Relaxed structures: LiTaS3

In LiTaS3, every Li atom was replaced by Na, K or Ag. Each began in the structure of LiTaS3, and the atoms and the lattice relaxed within its symmetry.

LiTaS3 (R3c), relaxed in PBE (our DFT code):
{"group": "R3c", "cell": {"a": 6.312, "c": 16.831}, "sites": [["Li", "6a", 0, 0, 0.2921], ["S", "18b", 0.0331, 0.3373, 0.0624], ["Ta", "6a", 0, 0, 0.4926]]}

LiTaS3 (R3c), relaxed in PBEsol (GPAW):
{"group": "R3c", "cell": {"a": 6.244, "c": 16.548}, "sites": [["Li", "6a", 0, 0, 0.2935], ["S", "18b", 0.0308, 0.336, 0.0634], ["Ta", "6a", 0, 0, 0.4882]]}

LiTaS3 (R3c), relaxed in vdW-DF-cx (SIESTA):
{"group": "R3c", "cell": {"a": 6.244, "c": 16.594}, "sites": [["Li", "6a", 0, 0, 0.2071], ["S", "18b", 0.0034, 0.3619, 0.2709], ["Ta", "6a", 0, 0, 0.0085]]}

NaTaS3 (R3c), relaxed in PBE (our DFT code):
{"group": "R3c", "cell": {"a": 6.686, "c": 16.778}, "sites": [["Na", "6a", 0, 0, 0.2646], ["S", "18b", 0.0778, 0.3375, 0.0682], ["Ta", "6a", 0, 0, 0.0027]]}

NaTaS3 (R3c), relaxed in r2SCAN (our DFT code):
{"group": "R3c", "cell": {"a": 6.641, "c": 16.748}, "sites": [["Na", "6a", 0, 0, 0.2675], ["S", "18b", 0.0745, 0.3374, 0.0671], ["Ta", "6a", 0, 0, 0.0029]]}

NaTaS3 (R3c), relaxed in vdW-DF-cx (SIESTA):
{"group": "R3c", "cell": {"a": 6.675, "c": 16.236}, "sites": [["Na", "6a", 0, 0, 0.2505], ["S", "18b", 0.0057, 0.4142, 0.2611], ["Ta", "6a", 0, 0, 0.4943]]}

KTaS3 (R3c), unstable to distortion according to a learned potential, relaxed in PBEsol (GPAW):
{"group": "R3c", "cell": {"a": 6.819, "c": 16.592}, "sites": [["K", "6a", 0, 0, 0.257], ["S", "18b", 0.0065, 0.4589, 0.2595], ["Ta", "6a", 0, 0, 0.4926]]}

KTaS3 (R3c), unstable to distortion according to a learned potential, relaxed in r2SCAN (our DFT code):
{"group": "R3c", "cell": {"a": 6.873, "c": 16.979}, "sites": [["K", "6a", 0, 0, 0.2433], ["S", "18b", 0.1315, 0.339, 0.0725], ["Ta", "6a", 0, 0, 0.011]]}

KTaS3 (R3c), unstable to distortion according to a learned potential, relaxed in vdW-DF-cx (SIESTA):
{"group": "R3c", "cell": {"a": 6.83, "c": 16.692}, "sites": [["K", "6a", 0, 0, 0.2572], ["S", "18b", 0.0075, 0.4615, 0.2602], ["Ta", "6a", 0, 0, 0.4904]]}

AgTaS3 (R3c), relaxed in PBE (our DFT code):
{"group": "R3c", "cell": {"a": 6.449, "c": 17.212}, "sites": [["Ag", "6a", 0, 0, 0.2105], ["S", "18b", 0.0508, 0.3404, 0.0811], ["Ta", "6a", 0, 0, 0.018]]}

AgTaS3 (R3c), relaxed in r2SCAN (our DFT code):
{"group": "R3c", "cell": {"a": 6.435, "c": 17.076}, "sites": [["Ag", "6a", 0, 0, 0.214], ["S", "18b", 0.0514, 0.3392, 0.0803], ["Ta", "6a", 0, 0, 0.0168]]}

AgTaS3 (R3c), relaxed in vdW-DF-cx (SIESTA):
{"group": "R3c", "cell": {"a": 6.391, "c": 16.751}, "sites": [["Ag", "6a", 0, 0, 0.2906], ["S", "18b", 0.0108, 0.3859, 0.2518], ["Ta", "6a", 0, 0, 0.4823]]}
